Crystal record: Au2Ag3Pd5Sn2 (Cm)

Au2Ag3Pd5Sn2 was derived from AuAg4Sn (Amm2) by replacing 62.5% of the Ag by Pd in an ordered pattern.

Method
Our DFT code relaxed the cell in PBEsol, with our DFT code's soft PAW datasets, plane waves to 420 eV, Gaussian smearing of 0.1 eV. A copy was also relaxed with the hybrid HSE06 (our DFT code).

Computing times, on virtual CPUs of a shared AMD EPYC server
Method | k-points | One run
PBEsol (our DFT code) | 6×6×4 | 1.8 min on 1 CPU
r2SCAN (VASP) | 6×6×4 | not given
MS-PBEl (VASP) | 6×6×4 | not given
HSE06 (our DFT code) | 6×6×4 | 3.2 min on 8 CPUs
One run is the wall time to compute the 12-atom cell from scratch, at fixed geometry with those k-points, plus any analysis of its bands, orbitals and charges, which differs between methods.

HSE06 tends to make a metal's bands too wide and its moments too large, so a GGA is often nearer to measurement. The density of states is a broadened average over interpolated bands, and can be 20% or more from the value at the Fermi level itself.

Properties
Property | Method and value
Formation energy (eV/atom) | PBEsol gives −0.211, HSE06 gives −0.287
Volume per atom (Å³) | PBEsol gives 16.47, HSE06 gives 17.03
Density of states within 0.4 eV of E_F (states/eV per atom) | PBEsol gives 0.37, HSE06 gives 0.28

It has no band gap in PBEsol. It has none in HSE06 either. The machine-learned potential MACE-MPA-0 has no result, as it relaxes the crystal to another structure.

Structure
data_Au2Ag3Pd5Sn2
_symmetry_space_group_name_H-M 'Cm'
_symmetry_Int_Tables_number 8
_cell_length_a 6.004
_cell_length_b 9.192
_cell_length_c 7.314
_cell_angle_alpha 90
_cell_angle_beta 101.75
_cell_angle_gamma 90
loop_
_atom_site_label
_atom_site_fract_x
_atom_site_fract_y
_atom_site_fract_z
Ag1 0.0004 0 0.9993
Pd1 0.501 0 0.0022
Pd2 0.834 0 0.3343
Pd3 0.3329 0 0.3333
Pd4 0.4448 0.2507 0.7804
Ag2 0.1115 0.2507 0.4473
Sn1 0.276 0.2502 0.1049
Au1 0.1704 0 0.67
Au2 0.6654 0 0.671